Relaxed structures: Na3BrI2

Biaxial strain was applied to Na3BrI2 in the (0001) plane. Positive strain is tensile. Indices refer to the conventional cell of the ordered crystal (P-3m1). The atoms and the rest of the lattice relaxed, so that the only stress is the imposed one.

Na3BrI2 (P-3m1), +1% biaxial strain in the (0001) plane, relaxed in PBE (VASP):
{"group": "P-3m1", "cell": {"a": 4.54, "c": 10.913}, "sites": [["Br", "1a", 0, 0, 0], ["I", "2d", "1/3", "2/3", 0.6744], ["Na", "1b", 0, 0, 0.5], ["Na", "2d", "1/3", "2/3", 0.151]]}

Na3BrI2 (P-3m1), +2% biaxial strain in the (0001) plane, relaxed in PBE (VASP):
{"group": "P-3m1", "cell": {"a": 4.585, "c": 10.818}, "sites": [["Br", "1a", 0, 0, 0], ["I", "2d", "1/3", "2/3", 0.6745], ["Na", "1b", 0, 0, 0.5], ["Na", "2d", "1/3", "2/3", 0.1509]]}

Na3BrI2 (P-3m1), +3% biaxial strain in the (0001) plane, relaxed in PBE (VASP):
{"group": "P-3m1", "cell": {"a": 4.63, "c": 10.727}, "sites": [["Br", "1a", 0, 0, 0], ["I", "2d", "1/3", "2/3", 0.6744], ["Na", "1b", 0, 0, 0.5], ["Na", "2d", "1/3", "2/3", 0.1513]]}

Na3BrI2 (P-3m1), +3% biaxial strain in the (0001) plane, other dimensions held, relaxed in PBE (VASP):
{"group": "P-3m1", "cell": {"a": 4.63, "c": 11.008}, "sites": [["Br", "1a", 0, 0, 0], ["I", "2d", "1/3", "2/3", 0.6742], ["Na", "1b", 0, 0, 0.5], ["Na", "2d", "1/3", "2/3", 0.1517]]}
